Relaxed structures: NpGe3

One point defect at a time was put into NpGe3: Np vacancy; O interstitial. The perfect cell has 32 atoms. In each cell the atoms and the lattice relaxed.

NpGe3 (P4/mmm), spin-polarized, relaxed in PBEsol:
{"group": "P4/mmm", "cell": {"a": 4.171, "c": 4.115}, "sites": [["Ge", "1c", 0.5, 0.5, 0], ["Ge", "2e", 0, 0.5, 0.5], ["Np", "1a", 0, 0, 0]]}

NpGe3 (P4/mmm), spin-polarized, relaxed in r2SCAN:
{"group": "P4/mmm", "cell": {"a": 4.276, "c": 4.202}, "sites": [["Ge", "1c", 0.5, 0.5, 0], ["Ge", "2e", 0, 0.5, 0.5], ["Np", "1a", 0, 0, 0]]}

A neutral Np vacancy in NpGe3 (P4/mmm), 32-atom cell, spin-polarized, relaxed in PBEsol:
{"group": "I4/mmm", "cell": {"a": 8.289, "c": 16.394}, "sites": [["Ge", "8f", 0.25, 0.25, 0.25], ["Ge", "8h", 0.2408, 0.2408, 0], ["Ge", "16n", 0, 0.2396, 0.1196], ["Ge", "16n", 0, 0.2507, 0.3754], ["Np", "2b", 0, 0, 0.5], ["Np", "4c", 0, 0.5, 0], ["Np", "4d", 0, 0.5, 0.25], ["Np", "4e", 0, 0, 0.2492]]}

A neutral O interstitial in NpGe3 (P4/mmm), 32-atom cell, spin-polarized, relaxed in PBEsol:
33
Lattice="0 8.4357 0.0022 -8.3602 0 0 4.1801 4.2202 8.3179" pbc="T T T"
Ge -2.027 2.07 0.037
Np -4.066 4.218 0.024
Np 0.012 4.218 0.024
Ge -6.207 6.212 0.024
Ge -2.027 6.332 0.021
Np -8.261 8.397 0.026
Np -4.153 8.397 0.026
Ge -6.207 2.397 0.217
Ge -4.145 2.078 2.093
Ge 0.092 2.078 2.093
Ge -2.027 4.219 2.108
Ge -6.207 4.346 2.137
Ge -4.089 6.313 2.111
Ge 0.035 6.313 2.111
Ge -2.027 8.39 2.085
Ge -6.207 8.375 2.204
Ge -2.027 10.469 4.044
Np -4.145 4.193 4.153
Np 0.091 4.193 4.153
Ge -6.207 6.329 4.229
Ge -2.027 6.293 4.195
Np -4.102 8.412 4.197
Np 0.049 8.412 4.197
Ge -6.207 10.512 4.154
Ge -2.027 3.956 5.995
Ge 2.153 8.413 6.246
Ge 2.153 4.191 6.269
Ge -4.193 6.324 6.253
Ge 0.14 6.324 6.253
Ge -2.027 8.423 6.271
Ge -4.134 10.515 6.255
Ge 0.08 10.515 6.255
O -2.027 4.878 7.715
